Relaxed structures: TaTe2

Biaxial strain was applied to TaTe2 in the (001) plane. Positive strain is tensile. The atoms and the rest of the lattice relaxed, so that the only stress is the imposed one.

TaTe2 (C2/m), -0.5% biaxial strain in the (001) plane, relaxed in r2SCAN+D3(BJ) (VASP):
{"group": "C2/m", "cell": {"a": 14.733, "b": 3.643, "c": 9.455, "beta": 111.14}, "sites": [["Ta", "2a", 0, 0, 0], ["Ta", "4i", 0.1387, 0.5, 0.2897], ["Te", "4i", 0.0041, 0, 0.306], ["Te", "4i", 0.1491, 0.5, 0.0144], ["Te", "4i", 0.2038, 0.5, 0.6192]]}

TaTe2 (C2/m), -0.5% biaxial strain in the (001) plane, relaxed in rev-vdW-DF2 (VASP):
{"group": "C2/m", "cell": {"a": 14.75, "b": 3.624, "c": 9.439, "beta": 111.03}, "sites": [["Ta", "2a", 0, 0, 0], ["Ta", "4i", 0.1379, 0.5, 0.2886], ["Te", "4i", 0.0024, 0, 0.3077], ["Te", "4i", 0.1503, 0.5, 0.0123], ["Te", "4i", 0.2031, 0.5, 0.6191]]}

TaTe2 (C2/m), -1% biaxial strain in the (001) plane, relaxed in r2SCAN+D3(BJ) (VASP):
{"group": "C2/m", "cell": {"a": 14.659, "b": 3.625, "c": 9.472, "beta": 111.06}, "sites": [["Ta", "2a", 0, 0, 0], ["Ta", "4i", 0.1387, 0.5, 0.2895], ["Te", "4i", 0.0028, 0, 0.3049], ["Te", "4i", 0.1502, 0.5, 0.0155], ["Te", "4i", 0.2029, 0.5, 0.6181]]}

TaTe2 (C2/m), -1% biaxial strain in the (001) plane, relaxed in rev-vdW-DF2 (VASP):
{"group": "C2/m", "cell": {"a": 14.676, "b": 3.606, "c": 9.453, "beta": 110.93}, "sites": [["Ta", "2a", 0, 0, 0], ["Ta", "4i", 0.1379, 0.5, 0.2884], ["Te", "4i", 0.0012, 0, 0.3067], ["Te", "4i", 0.1513, 0.5, 0.0132], ["Te", "4i", 0.2021, 0.5, 0.6183]]}

TaTe2 (C2/m), -1.5% biaxial strain in the (001) plane, relaxed in r2SCAN+D3(BJ) (VASP):
{"group": "C2/m", "cell": {"a": 14.58, "b": 3.607, "c": 9.493, "beta": 110.94}, "sites": [["Ta", "2a", 0, 0, 0], ["Ta", "4i", 0.1386, 0.5, 0.2895], ["Te", "4i", 0.0014, 0, 0.3037], ["Te", "4i", 0.1513, 0.5, 0.0167], ["Te", "4i", 0.202, 0.5, 0.617]]}

TaTe2 (C2/m), -1.5% biaxial strain in the (001) plane, relaxed in rev-vdW-DF2 (VASP):
{"group": "C2/m", "cell": {"a": 14.596, "b": 3.587, "c": 9.461, "beta": 110.75}, "sites": [["Ta", "2a", 0, 0, 0], ["Ta", "4i", 0.1377, 0.5, 0.2882], ["Te", "4i", 0.0001, 0, 0.6941], ["Te", "4i", 0.1523, 0.5, 0.014], ["Te", "4i", 0.2014, 0.5, 0.6174]]}

TaTe2 (C2/m), -1.5% biaxial strain in the (001) plane, other dimensions held, relaxed in r2SCAN+D3(BJ) (VASP):
{"group": "C2/m", "cell": {"a": 14.585, "b": 3.607, "c": 9.426, "beta": 110.92}, "sites": [["Ta", "2a", 0, 0, 0], ["Ta", "4i", 0.1384, 0.5, 0.2894], ["Te", "4i", 0.002, 0, 0.3057], ["Te", "4i", 0.1509, 0.5, 0.0148], ["Te", "4i", 0.2023, 0.5, 0.6183]]}

TaTe2 (C2/m), -1.5% biaxial strain in the (001) plane, other dimensions held, relaxed in rev-vdW-DF2 (VASP):
{"group": "C2/m", "cell": {"a": 14.602, "b": 3.587, "c": 9.41, "beta": 110.87}, "sites": [["Ta", "2a", 0, 0, 0], ["Ta", "4i", 0.1376, 0.5, 0.2882], ["Te", "4i", 0.0003, 0, 0.3074], ["Te", "4i", 0.1521, 0.5, 0.0127], ["Te", "4i", 0.2016, 0.5, 0.6184]]}
